Relaxed structures: PtGe

In PtGe, a fraction x of the Ge atoms was replaced by Al. Every composition used one cell of 8 atoms with 4 of these sites, and the atoms and the lattice relaxed.

PtGe (Pnma), relaxed in rMS-RPBEl (VASP):
{"group": "Pnma", "cell": {"a": 5.749, "b": 3.72, "c": 6.069}, "sites": [["Ge", "4c", 0.1824, 0.75, 0.5883], ["Pt", "4c", 0.0001, 0.25, 0.8099]]}

Pt4AlGe3 (Pm), relaxed in r2SCAN (our DFT code):
{"group": "Pm", "cell": {"a": 5.689, "b": 3.686, "c": 6.158, "beta": 90.21}, "sites": [["Al", "1a", 0.8158, 0, 0.4135], ["Ge", "1a", 0.3159, 0, 0.0884], ["Ge", "1b", 0.178, 0.5, 0.5797], ["Ge", "1b", 0.6857, 0.5, 0.9145], ["Pt", "1a", 0.0007, 0, 0.8046], ["Pt", "1a", 0.5019, 0, 0.6933], ["Pt", "1b", 0.5031, 0.5, 0.3123], ["Pt", "1b", 0.9989, 0.5, 0.1937]]}

Pt4AlGe3 (Pm), relaxed in HSE06 (our DFT code):
{"group": "Pm", "cell": {"a": 5.685, "b": 3.67, "c": 6.135, "beta": 90.29}, "sites": [["Al", "1a", 0.8164, 0, 0.4127], ["Ge", "1a", 0.3174, 0, 0.0888], ["Ge", "1b", 0.177, 0.5, 0.5803], ["Ge", "1b", 0.6852, 0.5, 0.9138], ["Pt", "1a", 0.0008, 0, 0.8071], ["Pt", "1a", 0.5021, 0, 0.6919], ["Pt", "1b", 0.502, 0.5, 0.314], ["Pt", "1b", 0.9992, 0.5, 0.1914]]}

Pt2AlGe (Pmc21), relaxed in r2SCAN (our DFT code):
{"group": "Pmc2_1", "cell": {"a": 3.663, "b": 6.227, "c": 5.598}, "sites": [["Al", "2b", 0.5, 0.1641, 0.1835], ["Ge", "2a", 0, 0.3274, 0.8192], ["Pt", "2a", 0, 0.0547, 0.4948], ["Pt", "2b", 0.5, 0.4483, 0.5025]]}

Pt2AlGe (Pmc21), relaxed in rMS-RPBEl (VASP):
{"group": "Pmc2_1", "cell": {"a": 3.707, "b": 6.175, "c": 5.546}, "sites": [["Al", "2b", 0.5, 0.16, 0.1813], ["Ge", "2a", 0, 0.3317, 0.8218], ["Pt", "2a", 0, 0.0573, 0.4914], ["Pt", "2b", 0.5, 0.4461, 0.5055]]}

Pt2AlGe (Pmc21), relaxed in HSE06 (our DFT code):
{"group": "Pmc2_1", "cell": {"a": 3.626, "b": 6.224, "c": 5.607}, "sites": [["Al", "2b", 0.5, 0.1657, 0.1826], ["Ge", "2a", 0, 0.3266, 0.82], ["Pt", "2a", 0, 0.0562, 0.4943], ["Pt", "2b", 0.5, 0.4464, 0.5032]]}

Pt4Al3Ge (Pm), relaxed in r2SCAN (our DFT code):
{"group": "Pm", "cell": {"a": 5.574, "b": 3.706, "c": 6.172, "beta": 90.2}, "sites": [["Al", "1a", 0.313, 0, 0.089], ["Al", "1a", 0.8196, 0, 0.4133], ["Al", "1b", 0.1829, 0.5, 0.5845], ["Ge", "1b", 0.6821, 0.5, 0.9164], ["Pt", "1a", 0.4927, 0, 0.6992], ["Pt", "1a", 0.9941, 0, 0.7965], ["Pt", "1b", 0.0082, 0.5, 0.2001], ["Pt", "1b", 0.5075, 0.5, 0.3009]]}

Pt4Al3Ge (Pm), relaxed in HSE06 (our DFT code) (doubtful: it relaxed to a cell whose proportions differ from the given one's by over 8%):
{"group": "Pm", "cell": {"a": 5.583, "b": 3.614, "c": 6.266, "beta": 90.17}, "sites": [["Al", "1a", 0.3129, 0, 0.0831], ["Al", "1a", 0.82, 0, 0.4191], ["Al", "1b", 0.1828, 0.5, 0.5781], ["Ge", "1b", 0.6814, 0.5, 0.9229], ["Pt", "1a", 0.4939, 0, 0.6997], ["Pt", "1a", 0.9942, 0, 0.7968], ["Pt", "1b", 0.0075, 0.5, 0.1991], ["Pt", "1b", 0.5073, 0.5, 0.3012]]}

PtAl (Pnma), relaxed in r2SCAN (our DFT code) (doubtful: it relaxed to a cell whose proportions differ from the given one's by over 8%):
{"group": "Pnma", "cell": {"a": 5.478, "b": 3.968, "c": 5.734}, "sites": [["Al", "4c", 0.1713, 0.75, 0.6102], ["Pt", "4c", 0.023, 0.75, 0.1913]]}

PtAl (Pnma), relaxed in rMS-RPBEl (VASP):
{"group": "Pnma", "cell": {"a": 5.406, "b": 4.168, "c": 5.383}, "sites": [["Al", "4c", 0.1613, 0.75, 0.6316], ["Pt", "4c", 0.0402, 0.75, 0.1753]]}

PtAl (Pnma), relaxed in HSE06 (our DFT code):
{"group": "Pnma", "cell": {"a": 5.434, "b": 4.148, "c": 5.376}, "sites": [["Al", "4c", 0.1641, 0.75, 0.6307], ["Pt", "4c", 0.0369, 0.75, 0.1781]]}
